Relaxed structures: Ba2TiFeO6

In Ba2TiFeO6, one Ti atom in 4 was replaced by V, Zr or Mo. All runs used one cell of 40 atoms, in which the atoms and the lattice relaxed.

Ba2TiFeO6 (Fm-3m), spin-polarized, relaxed in r2SCAN+rVV10:
{"group": "Fm-3m", "cell": {"a": 7.916}, "sites": [["Ba", "8c", 0.25, 0.25, 0.25], ["Fe", "4a", 0, 0, 0], ["O", "24e", 0, 0, 0.2494], ["Ti", "4b", 0, 0, 0.5]]}

V substituting for Ti in Ba2TiFeO6 (Fm-3m), 1 in 4, spin-polarized, relaxed in r2SCAN:
{"group": "Pm-3m", "cell": {"a": 7.941}, "sites": [["Ba", "8g", 0.2511, 0.2511, 0.2511], ["Fe", "1a", 0, 0, 0], ["Fe", "3c", 0, 0.5, 0.5], ["O", "6e", 0, 0, 0.247], ["O", "6f", 0.2609, 0.5, 0.5], ["O", "12h", 0, 0.2497, 0.5], ["Ti", "3d", 0, 0, 0.5], ["V", "1b", 0.5, 0.5, 0.5]]}

V substituting for Ti in Ba2TiFeO6 (Fm-3m), 1 in 4, spin-polarized, relaxed in PBEsol (doubtful):
{"group": "Pm-3m", "cell": {"a": 7.809}, "sites": [["Ba", "8g", 0.2505, 0.2505, 0.2505], ["Fe", "1a", 0, 0, 0], ["Fe", "3c", 0, 0.5, 0.5], ["O", "6e", 0, 0, 0.2459], ["O", "6f", 0.2561, 0.5, 0.5], ["O", "12h", 0, 0.2545, 0.5], ["Ti", "3d", 0, 0, 0.5], ["V", "1b", 0.5, 0.5, 0.5]]}

V substituting for Ti in Ba2TiFeO6 (Fm-3m), 1 in 4, spin-polarized, relaxed in r2SCAN+rVV10:
{"group": "Pm-3m", "cell": {"a": 7.915}, "sites": [["Ba", "8g", 0.2511, 0.2511, 0.2511], ["Fe", "1a", 0, 0, 0], ["Fe", "3c", 0, 0.5, 0.5], ["O", "6e", 0, 0, 0.2465], ["O", "6f", 0.2606, 0.5, 0.5], ["O", "12h", 0, 0.2497, 0.5], ["Ti", "3d", 0, 0, 0.5], ["V", "1b", 0.5, 0.5, 0.5]]}

Zr substituting for Ti in Ba2TiFeO6 (Fm-3m), 1 in 4, spin-polarized, relaxed in r2SCAN:
{"group": "Pm-3m", "cell": {"a": 7.989}, "sites": [["Ba", "8g", 0.2461, 0.2461, 0.2461], ["Fe", "1a", 0, 0, 0], ["Fe", "3c", 0, 0.5, 0.5], ["O", "6e", 0, 0, 0.2518], ["O", "6f", 0.2382, 0.5, 0.5], ["O", "12h", 0, 0.2497, 0.5], ["Ti", "3d", 0, 0, 0.5], ["Zr", "1b", 0.5, 0.5, 0.5]]}

Zr substituting for Ti in Ba2TiFeO6 (Fm-3m), 1 in 4, spin-polarized, relaxed in PBEsol (doubtful):
{"group": "Pm-3m", "cell": {"a": 7.848}, "sites": [["Ba", "8g", 0.2474, 0.2474, 0.2474], ["Fe", "1a", 0, 0, 0], ["Fe", "3c", 0, 0.5, 0.5], ["O", "6e", 0, 0, 0.2451], ["O", "6f", 0.2364, 0.5, 0.5], ["O", "12h", 0, 0.2533, 0.5], ["Ti", "3d", 0, 0, 0.5], ["Zr", "1b", 0.5, 0.5, 0.5]]}

Zr substituting for Ti in Ba2TiFeO6 (Fm-3m), 1 in 4, spin-polarized, relaxed in r2SCAN+rVV10:
{"group": "Pm-3m", "cell": {"a": 7.962}, "sites": [["Ba", "8g", 0.2462, 0.2462, 0.2462], ["Fe", "1a", 0, 0, 0], ["Fe", "3c", 0, 0.5, 0.5], ["O", "6e", 0, 0, 0.2518], ["O", "6f", 0.2379, 0.5, 0.5], ["O", "12h", 0, 0.2499, 0.5], ["Ti", "3d", 0, 0, 0.5], ["Zr", "1b", 0.5, 0.5, 0.5]]}

Mo substituting for Ti in Ba2TiFeO6 (Fm-3m), 1 in 4, spin-polarized, relaxed in r2SCAN:
{"group": "Pm-3m", "cell": {"a": 7.992}, "sites": [["Ba", "8g", 0.2472, 0.2472, 0.2472], ["Fe", "1a", 0, 0, 0], ["Fe", "3c", 0, 0.5, 0.5], ["Mo", "1b", 0.5, 0.5, 0.5], ["O", "6e", 0, 0, 0.251], ["O", "6f", 0.2602, 0.5, 0.5], ["O", "12h", 0, 0.2501, 0.5], ["Ti", "3d", 0, 0, 0.5]]}

Mo substituting for Ti in Ba2TiFeO6 (Fm-3m), 1 in 4, spin-polarized, relaxed in PBEsol:
{"group": "Pm-3m", "cell": {"a": 7.919}, "sites": [["Ba", "8g", 0.2475, 0.2475, 0.2475], ["Fe", "1a", 0, 0, 0], ["Fe", "3c", 0, 0.5, 0.5], ["Mo", "1b", 0.5, 0.5, 0.5], ["O", "6e", 0, 0, 0.2511], ["O", "6f", 0.2585, 0.5, 0.5], ["O", "12h", 0, 0.252, 0.5], ["Ti", "3d", 0, 0, 0.5]]}

Mo substituting for Ti in Ba2TiFeO6 (Fm-3m), 1 in 4, spin-polarized, relaxed in r2SCAN+rVV10:
{"group": "Pm-3m", "cell": {"a": 7.966}, "sites": [["Ba", "8g", 0.2472, 0.2472, 0.2472], ["Fe", "1a", 0, 0, 0], ["Fe", "3c", 0, 0.5, 0.5], ["Mo", "1b", 0.5, 0.5, 0.5], ["O", "6e", 0, 0, 0.2514], ["O", "6f", 0.2597, 0.5, 0.5], ["O", "12h", 0, 0.2505, 0.5], ["Ti", "3d", 0, 0, 0.5]]}
